Relaxed structures: Ga3AlTeSe3

One point defect at a time was put into Ga3AlTeSe3: Al vacancy (next to 1 Ga and 3 Te); Se vacancy (site 1 of 6). The perfect cell has 64 atoms. Its lattice was held, and the atoms relaxed.

Ga3AlTeSe3 (P3m1), relaxed in r2SCAN+D3(BJ):
{"group": "P3m1", "cell": {"a": 3.836, "c": 32.773}, "sites": [["Al", "1a", 0, 0, 0.72], ["Al", "1b", "1/3", "2/3", 0.0408], ["Ga", "1a", 0, 0, 0.7958], ["Ga", "1b", "1/3", "2/3", 0.4641], ["Ga", "1b", "1/3", "2/3", 0.538], ["Ga", "1b", "1/3", "2/3", 0.9651], ["Ga", "1c", "2/3", "1/3", 0.2086], ["Ga", "1c", "2/3", "1/3", 0.2829], ["Se", "1a", 0, 0, 0.0741], ["Se", "1a", 0, 0, 0.9307], ["Se", "1b", "1/3", "2/3", 0.1746], ["Se", "1b", "1/3", "2/3", 0.317], ["Se", "1b", "1/3", "2/3", 0.8302], ["Se", "1c", "2/3", "1/3", 0.5721], ["Te", "1b", "1/3", "2/3", 0.6783], ["Te", "1c", "2/3", "1/3", 0.4226]]}

Ga3AlTeSe3 (P3m1), relaxed in rVV10:
{"group": "P3m1", "cell": {"a": 3.923, "c": 32.644}, "sites": [["Al", "1a", 0, 0, 0.2807], ["Al", "1b", "1/3", "2/3", 0.9584], ["Ga", "1a", 0, 0, 0.2036], ["Ga", "1b", "1/3", "2/3", 0.0355], ["Ga", "1b", "1/3", "2/3", 0.4609], ["Ga", "1b", "1/3", "2/3", 0.5366], ["Ga", "1c", "2/3", "1/3", 0.7166], ["Ga", "1c", "2/3", "1/3", 0.7926], ["Se", "1a", 0, 0, 0.0708], ["Se", "1a", 0, 0, 0.9247], ["Se", "1b", "1/3", "2/3", 0.1682], ["Se", "1b", "1/3", "2/3", 0.6814], ["Se", "1b", "1/3", "2/3", 0.8276], ["Se", "1c", "2/3", "1/3", 0.4257], ["Te", "1b", "1/3", "2/3", 0.3227], ["Te", "1c", "2/3", "1/3", 0.579]]}

A neutral Al vacancy (next to 1 Ga and 3 Te) in Ga3AlTeSe3 (P3m1), 64-atom cell, spin-polarized, relaxed in r2SCAN+D3(BJ):
{"group": "P3m1", "cell": {"a": 7.672, "c": 32.773}, "sites": [["Al", "1c", "2/3", "1/3", 0.0404], ["Al", "3d", 0.0027, 0.5014, 0.7151], ["Al", "3d", 0.1666, 0.3331, 0.0404], ["Ga", "1a", 0, 0, 0.8198], ["Ga", "1b", "1/3", "2/3", 0.2088], ["Ga", "1b", "1/3", "2/3", 0.2831], ["Ga", "1c", "2/3", "1/3", 0.4646], ["Ga", "1c", "2/3", "1/3", 0.5385], ["Ga", "1c", "2/3", "1/3", 0.9647], ["Ga", "3d", 0.167, 0.3339, 0.4647], ["Ga", "3d", 0.1673, 0.3346, 0.9646], ["Ga", "3d", 0.1674, 0.3349, 0.5386], ["Ga", "3d", 0.3333, 0.1667, 0.2088], ["Ga", "3d", 0.3333, 0.1667, 0.2831], ["Ga", "3d", 0.5092, 0.0184, 0.7909], ["Se", "1a", 0, 0, 0.0735], ["Se", "1a", 0, 0, 0.9302], ["Se", "1b", "1/3", "2/3", 0.5732], ["Se", "1c", "2/3", "1/3", 0.1746], ["Se", "1c", "2/3", "1/3", 0.3171], ["Se", "1c", "2/3", "1/3", 0.8316], ["Se", "3d", 0.0001, 0.5, 0.0735], ["Se", "3d", 0.1667, 0.3333, 0.3171], ["Se", "3d", 0.1667, 0.3333, 0.1746], ["Se", "3d", 0.1748, 0.3495, 0.8292], ["Se", "3d", 0.3331, 0.1666, 0.5724], ["Se", "3d", 0.5001, 0.0001, 0.9301], ["Te", "1b", "1/3", "2/3", 0.4229], ["Te", "1c", "2/3", "1/3", 0.6747], ["Te", "3d", 0.1524, 0.3048, 0.6815], ["Te", "3d", 0.3331, 0.1665, 0.4231]]}

A neutral Al vacancy (next to 1 Ga and 3 Te) in Ga3AlTeSe3 (P3m1), 64-atom cell, spin-polarized, relaxed in rVV10:
{"group": "P3m1", "cell": {"a": 7.845, "c": 32.644}, "sites": [["Al", "1c", "2/3", "1/3", 0.0415], ["Al", "3d", 0.0031, 0.5016, 0.7146], ["Al", "3d", 0.1666, 0.3332, 0.0414], ["Ga", "1a", 0, 0, 0.8238], ["Ga", "1b", "1/3", "2/3", 0.2074], ["Ga", "1b", "1/3", "2/3", 0.2835], ["Ga", "1c", "2/3", "1/3", 0.4634], ["Ga", "1c", "2/3", "1/3", 0.5391], ["Ga", "1c", "2/3", "1/3", 0.9645], ["Ga", "3d", 0.167, 0.334, 0.4636], ["Ga", "3d", 0.1676, 0.3351, 0.5394], ["Ga", "3d", 0.1677, 0.3355, 0.9642], ["Ga", "3d", 0.3333, 0.1667, 0.2074], ["Ga", "3d", 0.3334, 0.1667, 0.2835], ["Ga", "3d", 0.5082, 0.0164, 0.7917], ["Se", "1a", 0, 0, 0.0749], ["Se", "1a", 0, 0, 0.9289], ["Se", "1b", "1/3", "2/3", 0.5751], ["Se", "1c", "2/3", "1/3", 0.1723], ["Se", "1c", "2/3", "1/3", 0.3185], ["Se", "1c", "2/3", "1/3", 0.8327], ["Se", "3d", 0.0002, 0.5001, 0.0749], ["Se", "3d", 0.1667, 0.3334, 0.1723], ["Se", "3d", 0.1667, 0.3334, 0.3185], ["Se", "3d", 0.1766, 0.3531, 0.8315], ["Se", "3d", 0.3331, 0.1666, 0.5742], ["Se", "3d", 0.5002, 0.0004, 0.9287], ["Te", "1b", "1/3", "2/3", 0.4208], ["Te", "1c", "2/3", "1/3", 0.674], ["Te", "3d", 0.1533, 0.3065, 0.6798], ["Te", "3d", 0.333, 0.1665, 0.4211]]}

A neutral Se vacancy (site 1 of 6) in Ga3AlTeSe3 (P3m1), 64-atom cell, relaxed in r2SCAN+D3(BJ) (doubtful: the cell, or its vacuum, may be too small for this result):
{"group": "P3m1", "cell": {"a": 7.672, "c": 32.773}, "sites": [["Al", "1a", 0, 0, 0.7191], ["Al", "1c", "2/3", "1/3", 0.0413], ["Al", "3d", 0.0007, 0.5003, 0.7195], ["Al", "3d", 0.1681, 0.3361, 0.0417], ["Ga", "1a", 0, 0, 0.7948], ["Ga", "1b", "1/3", "2/3", 0.2087], ["Ga", "1b", "1/3", "2/3", 0.283], ["Ga", "1c", "2/3", "1/3", 0.4639], ["Ga", "1c", "2/3", "1/3", 0.5378], ["Ga", "1c", "2/3", "1/3", 0.9652], ["Ga", "3d", 0.0009, 0.5004, 0.7952], ["Ga", "3d", 0.1666, 0.3333, 0.4639], ["Ga", "3d", 0.1666, 0.3333, 0.5378], ["Ga", "3d", 0.2155, 0.4309, 0.9703], ["Ga", "3d", 0.3333, 0.1666, 0.283], ["Ga", "3d", 0.3333, 0.1667, 0.2088], ["Se", "1a", 0, 0, 0.0734], ["Se", "1b", "1/3", "2/3", 0.572], ["Se", "1c", "2/3", "1/3", 0.1749], ["Se", "1c", "2/3", "1/3", 0.3172], ["Se", "1c", "2/3", "1/3", 0.8294], ["Se", "3d", 0.1661, 0.3322, 0.8297], ["Se", "3d", 0.1666, 0.3332, 0.1748], ["Se", "3d", 0.1667, 0.3334, 0.3172], ["Se", "3d", 0.3334, 0.1667, 0.572], ["Se", "3d", 0.5013, 0.0027, 0.0751], ["Se", "3d", 0.5042, 0.0085, 0.9275], ["Te", "1b", "1/3", "2/3", 0.4225], ["Te", "1c", "2/3", "1/3", 0.678], ["Te", "3d", 0.1668, 0.3336, 0.6776], ["Te", "3d", 0.3333, 0.1667, 0.4224]]}

A neutral Se vacancy (site 1 of 6) in Ga3AlTeSe3 (P3m1), 64-atom cell, relaxed in rVV10 (doubtful: the cell, or its vacuum, may be too small for this result):
{"group": "P3m1", "cell": {"a": 7.845, "c": 32.644}, "sites": [["Al", "1a", 0, 0, 0.7187], ["Al", "1c", "2/3", "1/3", 0.0418], ["Al", "3d", 0.0008, 0.5004, 0.7191], ["Al", "3d", 0.1676, 0.3353, 0.0422], ["Ga", "1a", 0, 0, 0.7957], ["Ga", "1b", "1/3", "2/3", 0.2073], ["Ga", "1b", "1/3", "2/3", 0.2834], ["Ga", "1c", "2/3", "1/3", 0.4632], ["Ga", "1c", "2/3", "1/3", 0.5389], ["Ga", "1c", "2/3", "1/3", 0.9645], ["Ga", "3d", 0.0012, 0.5006, 0.7961], ["Ga", "3d", 0.1666, 0.3333, 0.4632], ["Ga", "3d", 0.1666, 0.3333, 0.5389], ["Ga", "3d", 0.2156, 0.4312, 0.9696], ["Ga", "3d", 0.3332, 0.1666, 0.2835], ["Ga", "3d", 0.3333, 0.1667, 0.2074], ["Se", "1a", 0, 0, 0.0747], ["Se", "1b", "1/3", "2/3", 0.5741], ["Se", "1c", "2/3", "1/3", 0.1726], ["Se", "1c", "2/3", "1/3", 0.3186], ["Se", "1c", "2/3", "1/3", 0.8311], ["Se", "3d", 0.166, 0.332, 0.8316], ["Se", "3d", 0.1665, 0.3331, 0.1725], ["Se", "3d", 0.1667, 0.3334, 0.3187], ["Se", "3d", 0.3334, 0.1667, 0.5742], ["Se", "3d", 0.5013, 0.0025, 0.076], ["Se", "3d", 0.5046, 0.0093, 0.9256], ["Te", "1b", "1/3", "2/3", 0.4209], ["Te", "1c", "2/3", "1/3", 0.6773], ["Te", "3d", 0.1668, 0.3336, 0.6768], ["Te", "3d", 0.3333, 0.1666, 0.4208]]}
